Relaxed structures from a DFT study of interstitial B in Si2ON2 (Cmc21)

They can include metastable forms and reference structures, such as a clean host or a free molecule. Learned potentials proposed many of the starting structures, and made any amorphous part.

A periodic cell (BN32O16Si32, net moment 1 μB), relaxed in DD-RSH-CAM:
81
Lattice="8.8846 -5.5009 0 -8.8846 -5.5009 0 0 -5.5009 -9.712" pbc="T T T"
Si -2.918 -12.904 -9.701
Si 2.926 -12.904 -9.701
Si -1.583 -10.155 -9.676
Si 1.59 -10.156 -9.676
Si -7.303 -10.12 -9.687
Si 7.311 -10.12 -9.687
Si -2.807 -7.382 -9.684
Si 2.814 -7.382 -9.684
O 0.004 -15.366 -9.558
O -4.491 -12.666 -9.5
O 4.499 -12.665 -9.501
O 0.004 -10.017 -9.455
N -2.484 -14.378 -8.917
N 2.492 -14.378 -8.918
N -6.917 -11.611 -8.906
N -2.122 -11.604 -8.917
N 2.129 -11.604 -8.917
N 6.925 -11.611 -8.907
N -2.38 -8.853 -8.905
N 2.386 -8.853 -8.905
Si -5.953 -9.04 -7.259
Si -2.832 -9.002 -7.26
Si 2.839 -9.002 -7.26
Si 5.96 -9.041 -7.259
O 0.003 -13.858 -7.212
Si -1.813 -11.787 -7.247
Si 1.82 -11.786 -7.247
Si -1.576 -6.244 -7.24
Si 1.584 -6.244 -7.24
B 0.003 -12.626 -7.14
O -4.385 -9.363 -7.115
O 4.392 -9.364 -7.118
O 0.004 -6.482 -7.018
N -6.841 -10.278 -6.467
N -1.989 -10.274 -6.478
N 1.996 -10.274 -6.478
N 6.848 -10.278 -6.466
N -6.158 -7.513 -6.479
N -2.451 -7.52 -6.476
N 2.459 -7.52 -6.476
N 6.164 -7.513 -6.479
Si -1.577 -10.158 -4.822
Si 1.585 -10.158 -4.821
Si -5.93 -7.397 -4.792
Si -2.817 -7.385 -4.803
Si 2.825 -7.385 -4.803
Si 5.937 -7.397 -4.792
Si -1.57 -4.622 -4.825
Si 1.578 -4.622 -4.826
O 0.004 -9.936 -4.633
O 0.004 -4.346 -4.627
O -4.375 -7.123 -4.5
O 4.383 -7.123 -4.499
N -2.011 -11.644 -4.07
N 2.019 -11.644 -4.069
N -6.405 -8.88 -4.056
N -2.425 -8.885 -4.052
N 2.433 -8.885 -4.052
N 6.412 -8.88 -4.055
N -1.931 -6.125 -4.054
N 1.938 -6.125 -4.054
Si -2.868 -9.028 -2.401
Si 2.875 -9.028 -2.401
Si -7.3 -6.27 -2.41
Si -1.565 -6.276 -2.388
Si 1.572 -6.276 -2.388
Si 7.307 -6.27 -2.41
Si -2.854 -3.525 -2.392
Si 2.861 -3.525 -2.392
O 0.004 -12.008 -2.24
O -4.446 -9.28 -2.195
O 4.452 -9.28 -2.195
O 0.003 -6.552 -2.149
N -2 -10.291 -1.632
N 2.008 -10.291 -1.632
N -6.455 -7.54 -1.631
N -2.468 -7.533 -1.636
N 2.475 -7.533 -1.636
N 6.462 -7.54 -1.632
N -1.972 -4.782 -1.628
N 1.979 -4.783 -1.628

A periodic cell (BN32O16Si32, charge +2, atomic moments summing to 0.6 μB), relaxed in r2SCAN:
81
Lattice="8.8846 -5.5009 0 -8.8846 -5.5009 0 0 -5.5009 -9.712" pbc="T T T"
O 0.007 -15.316 -9.472
O 4.515 -12.67 -9.485
O -4.433 -12.595 -9.428
O 0.002 -10.424 -9.416
N -2.503 -14.467 -8.97
N 2.502 -14.419 -8.963
B -0.302 -11.927 -9.037
N -6.936 -11.654 -8.962
N -1.89 -11.748 -8.985
N 6.99 -11.694 -8.975
N 2.408 -8.884 -8.956
N 2.175 -11.645 -8.937
N -2.406 -8.925 -8.949
O -0.016 -12.097 -7.575
Si 1.728 -11.807 -7.306
Si -6.014 -9.09 -7.296
Si 2.84 -9.05 -7.284
Si 5.991 -9.128 -7.301
Si -2.859 -9.048 -7.279
Si -1.546 -6.327 -7.295
Si 1.58 -6.31 -7.288
Si -1.711 -11.824 -7.216
O -4.427 -9.385 -7.084
O 4.411 -9.41 -7.088
O 0.016 -6.654 -7.034
N -2.498 -13.11 -6.518
N 2.453 -13.092 -6.507
N -6.93 -10.311 -6.529
N -1.945 -10.318 -6.523
N 1.908 -10.309 -6.532
N 6.934 -10.33 -6.542
N -2.479 -7.563 -6.54
N 2.505 -7.552 -6.535
Si -2.882 -7.421 -4.872
Si 2.873 -7.407 -4.862
Si -1.569 -4.68 -4.872
Si 1.572 -4.665 -4.859
Si -1.575 -10.164 -4.831
Si 1.567 -10.156 -4.84
Si -6.023 -7.416 -4.837
Si 6.006 -7.434 -4.831
O -0.007 -9.825 -4.621
O -4.45 -7.083 -4.647
O 4.448 -7.079 -4.616
O -0.003 -4.34 -4.626
N -1.912 -11.7 -4.121
N 1.933 -11.672 -4.107
N -6.389 -8.925 -4.101
N -2.528 -8.939 -4.116
N 2.509 -8.922 -4.113
N 6.376 -8.949 -4.119
N -1.951 -6.189 -4.123
N 1.953 -6.17 -4.11
Si -1.565 -6.358 -2.471
Si 1.578 -6.333 -2.451
Si -2.883 -3.579 -2.459
Si -2.879 -9.111 -2.446
Si 2.874 -9.074 -2.44
Si -7.299 -6.317 -2.429
Si 7.348 -6.343 -2.444
Si 2.88 -3.563 -2.44
O 0.024 -12.17 -2.168
O -4.446 -9.425 -2.16
O 4.445 -9.407 -2.173
O 0.003 -6.665 -2.229
N -1.933 -10.337 -1.695
N 1.945 -10.306 -1.683
N -6.353 -7.55 -1.681
N -2.5 -7.586 -1.698
N 2.521 -7.554 -1.687
N 6.43 -7.594 -1.696
N -1.945 -4.833 -1.705
N 1.927 -4.802 -1.693
Si -2.915 -7.518 -0.054
Si -1.656 -4.656 -0.069
Si 2.951 -7.457 -0.034
Si 1.711 -4.71 -0.027
Si 7.34 -4.686 -0.026
Si -7.312 -4.649 -0.014
Si -2.805 -1.914 -0.033
Si 2.859 -1.882 -0.009

A periodic cell (BN32O16Si32, charge -2, atomic moments summing to 0.4 μB), relaxed in r2SCAN:
81
Lattice="8.8846 -5.5009 0 -8.8846 -5.5009 0 0 -5.5009 -9.712" pbc="T T T"
Si -2.868 -12.941 -9.71
Si -1.579 -10.219 -9.701
O 4.496 -12.59 -9.551
O -0.002 -15.317 -9.516
O -4.444 -12.605 -9.503
O -0.004 -9.89 -9.486
N 2.528 -14.349 -9.018
N -6.916 -11.599 -8.975
N 2.078 -11.579 -8.989
N -2.455 -8.933 -8.961
N 2.439 -8.839 -8.991
N -2.507 -14.454 -8.948
N -1.973 -11.703 -8.938
N 6.968 -11.686 -8.946
Si 1.71 -11.819 -7.294
Si -2.842 -9.124 -7.299
Si 5.956 -9.103 -7.279
Si -5.941 -9.004 -7.343
Si 2.851 -8.991 -7.323
Si -1.564 -6.332 -7.264
Si 1.602 -6.216 -7.277
Si -1.577 -11.964 -7.228
O -4.408 -9.52 -7.139
O 4.389 -9.492 -7.149
O 0.024 -6.6 -7.046
B 0.118 -12.689 -6.716
N 2.888 -12.944 -6.602
N -1.93 -10.359 -6.551
N -6.995 -10.163 -6.619
N 1.935 -10.223 -6.58
N 2.559 -7.466 -6.565
N 6.896 -10.337 -6.499
N -2.488 -7.602 -6.527
N 6.137 -7.577 -6.535
O 0.285 -13.752 -5.765
Si 1.176 -4.037 -5.137
Si -1.547 -10.235 -4.891
Si 1.587 -10.112 -4.913
Si -5.94 -7.345 -4.891
Si -2.853 -7.488 -4.844
Si 5.928 -7.441 -4.849
Si 2.816 -7.287 -4.848
Si -1.661 -4.711 -4.807
O 0.006 -9.86 -4.598
O -4.389 -7.151 -4.477
O 4.404 -7.049 -4.512
O -0.126 -4.6 -4.321
N 1.914 -6.074 -4.174
N -1.962 -11.726 -4.119
N 2.043 -11.583 -4.143
N -2.47 -8.995 -4.111
N 6.291 -8.961 -4.095
N 2.483 -8.863 -4.146
N -6.488 -8.795 -4.149
N -2.01 -6.23 -4.079
Si 1.55 -6.229 -2.559
Si 2.843 -8.984 -2.474
Si -7.273 -6.253 -2.488
Si 7.325 -6.344 -2.46
Si 2.815 -3.529 -2.512
Si -2.892 -9.109 -2.447
Si -1.576 -6.353 -2.427
Si -2.894 -3.591 -2.412
O 0.032 -12.101 -2.269
O -4.485 -9.381 -2.277
O 4.408 -9.34 -2.155
O -0.004 -6.629 -2.169
N -1.986 -10.359 -1.67
N 1.933 -10.245 -1.71
N -2.483 -7.616 -1.669
N 6.463 -7.603 -1.671
N -6.374 -7.501 -1.717
N 2.487 -7.473 -1.73
N -2 -4.856 -1.658
N 1.901 -4.738 -1.718
Si 2.9 -7.342 -0.075
Si 7.311 -4.672 -0.004
Si -7.296 -4.595 -0.028
Si 1.586 -4.629 -0.039
Si -2.819 -1.931 -0.008
Si 2.852 -1.858 -0.04
